Crystal record: Co6RuPtC2 (P4/mmm)

Co6RuPtC2 was modelled from Mn6RuPtN2 (P4/mmm; itself made from Mn3IrN by substitution) by replacing N by C, then replacing Mn by Co.

How was it computed?
We optimised the atoms and lattice with plane-wave PBEsol in VASP, keeping the symmetry. For comparison we relaxed it with the machine-learned potential MACE-MPA-0.

Computing times, on virtual CPUs of a shared server
Method | k-points | One run
PBEsol (VASP) | 9×9×4 | 2.8 min on 8 CPUs
MACE-MPA-0 | n/a | under 1 s on 1 CPU
One run is the wall time to compute the 10-atom cell from scratch, at fixed geometry with those k-points, plus any analysis of its bands, orbitals and charges, which differs between methods.

A machine-learned potential finds that this structure, once disturbed, distorts and gains at least 11 meV per atom. The formation energy's elemental references include diamond-cubic C. Bulk Co6RuPtC2 was computed with parallel spins. At its relaxed geometry under PBEsol, one antiparallel start ends within 15 meV per magnetic atom, so the true order is left open.

Where are the atoms?
The crystal is tetragonal (P4/mmm). Its primitive cell in POSCAR format:
Co6RuPtC2
1.0
-3.7225 0 0
0 -3.7225 0
0 0 7.4872
C Co Ru Pt
2 6 1 1
Direct
0.5 0.5 0.254
0.5 0.5 0.746
0.5 0.5 0
0.5 0 0.2354
0 0.5 0.2354
0.5 0.5 0.5
0.5 0 0.7646
0 0.5 0.7646
0 0 0
0 0 0.5

What is known of its stability?
At 0 K, MACE-MPA-0 finds a vibration that is very soft or unstable. In PBEsol it is unstable against its elements.

What does the calculation predict?
Method | Formation energy (eV/atom) | Spin moment per atom (μB) | Volume per atom (Å³) | Bulk modulus (GPa)
PBEsol | 0.211 | 0.70 | 10.38 | n/a
MACE-MPA-0 | 0.159 | n/a | 10.57 | 236

It has no band gap in PBEsol, and the states at the Fermi level are mainly Co d. In Quantum ESPRESSO, PBEsol gives a spin moment per atom of 0.81 μB. Local-orbital PBE in the program CP2K has no result, as it didn't converge within the allowed steps.